Relaxed structures: WRu2Al

In WRu2Al, every Ru atom was replaced by Co, Ni, Cu or Ir. Each began in the structure of WRu2Al, and the atoms and the lattice relaxed within its symmetry.

WNi2Al (Fm-3m), held on the lattice of WRu2Al, spin-polarized, relaxed in PBEsol (GPAW):
{"group": "Fm-3m", "cell": {"a": 6.074}, "sites": [["Al", "4a", 0, 0, 0], ["Ni", "8c", 0.25, 0.25, 0.25], ["W", "4b", 0, 0, 0.5]]}
